Computed properties of OsRuN4 (Pmn21)

OsRuN4 was built from RuN2 (Pnnm) by making a 2 + 2 superlattice of Ru and Os (010) planes.

Method
Our DFT code relaxed the cell in r2SCAN, with our DFT code's soft PAW datasets, plane waves to 500 eV, Gaussian smearing of 0.1 eV. That geometry also served for PBEsol+SOC (VASP). A copy was also relaxed with the hybrid HSEsol (our DFT code) and PBEsol (our DFT code).

Computing times, on virtual CPUs of a shared AMD EPYC server
Method | k-points | One run
r2SCAN (our DFT code) | 12×8×3 | 97 s on 1 CPU
PBEsol (our DFT code) | 12×8×3 | 41 s on 1 CPU
PBEsol+SOC (VASP) | 12×8×3 | not given
LAK (VASP) | 12×8×3 | not given
HSEsol (our DFT code) | 11×8×3 | 78 s on 4 CPUs
One run is the wall time to compute the 12-atom cell from scratch, at fixed geometry with those k-points, plus any analysis of its bands, orbitals and charges, which differs between methods.

HSEsol tends to make a metal's bands too wide and its moments too large, so a GGA is often nearer to measurement. HSEsol is HSE06's screened hybrid on PBEsol in place of PBE. The density of states is a broadened average over interpolated bands, and can be 20% or more from the value at the Fermi level itself.

Structure
data_OsRuN4
_symmetry_space_group_name_H-M 'Pmn21'
_symmetry_Int_Tables_number 31
_cell_length_a 2.693
_cell_length_b 9.811
_cell_length_c 4.092
_cell_angle_alpha 90
_cell_angle_beta 90
_cell_angle_gamma 90
loop_
_atom_site_label
_atom_site_fract_x
_atom_site_fract_y
_atom_site_fract_z
N1 0 0.423 0.8749
N2 0 0.9211 0.877
N3 0 0.3281 0.1274
N4 0 0.8288 0.1208
Os1 0 0.6263 0.9998
Ru1 0 0.1236 0

Properties
Property | Method and value
Formation energy (eV/atom) | r2SCAN gives 0.357, PBEsol gives 0.256
Volume per atom (Å³) | r2SCAN gives 9.01, HSEsol gives 8.68, PBEsol gives 8.86
Bulk modulus (GPa) | r2SCAN gives 348, PBEsol gives 363
Density of states within 0.4 eV of E_F (states/eV per atom) | r2SCAN gives 0.40, HSEsol gives 0.21, PBEsol gives 0.43, PBEsol+SOC gives 0.45
Shear modulus (GPa) | r2SCAN gives 209, PBEsol gives 214
Debye temperature from elasticity (K) | r2SCAN gives 703, PBEsol gives 709

It has no band gap in r2SCAN, and the states at the Fermi level are mainly Ru d, Os d and N p. It has none in HSEsol either.

Stability
At 0 K, PBEsol finds no imaginary vibration at the zone centre. In r2SCAN it is unstable against its elements.